Relaxed structures: CdHgMg2Se4

Shear strain was applied to CdHgMg2Se4 between [010] and [100]. The strain is the decrease of the right angle between them, in hundredths of a radian. Indices refer to the conventional cell of the ordered crystal (Pmm2). On the tetragonal axes of the simpler crystal in which Cd and Hg aren't told apart, [010] is of the type <100> and [100] is of the type <100>. Only the atoms relaxed in the strained cells.

CdHgMg2Se4 (Pmm2), +1.5% shear strain between [010] and [100], relaxed in PBE:
{"group": "P2", "cell": {"a": 4.341, "b": 6.056, "c": 8.672, "beta": 90.86}, "sites": [["Cd", "1c", 0.5, 0.5014, 0], ["Hg", "1d", 0.5, 0.499, 0.5], ["Mg", "2e", 0.0003, 0.0001, 0.2491], ["Se", "1a", 0, 0.7608, 0], ["Se", "1b", 0, 0.7652, 0.5], ["Se", "2e", 0.4998, 0.2367, 0.7524]]}

CdHgMg2Se4 (Pmm2), +3% shear strain between [010] and [100], relaxed in PBE:
{"group": "P2", "cell": {"a": 4.341, "b": 6.056, "c": 8.673, "beta": 91.72}, "sites": [["Cd", "1c", 0.5, 0.5014, 0], ["Hg", "1d", 0.5, 0.499, 0.5], ["Mg", "2e", 0.0005, 0.0001, 0.2491], ["Se", "1a", 0, 0.7608, 0], ["Se", "1b", 0, 0.7652, 0.5], ["Se", "2e", 0.4997, 0.2367, 0.7524]]}

CdHgMg2Se4 (Pmm2), +4.5% shear strain between [010] and [100], relaxed in PBE:
{"group": "P2", "cell": {"a": 4.342, "b": 6.056, "c": 8.674, "beta": 92.58}, "sites": [["Cd", "1c", 0.5, 0.5014, 0], ["Hg", "1d", 0.5, 0.499, 0.5], ["Mg", "2e", 0.0008, 0.0001, 0.2491], ["Se", "1a", 0, 0.7608, 0], ["Se", "1b", 0, 0.7651, 0.5], ["Se", "2e", 0.4995, 0.2367, 0.7524]]}
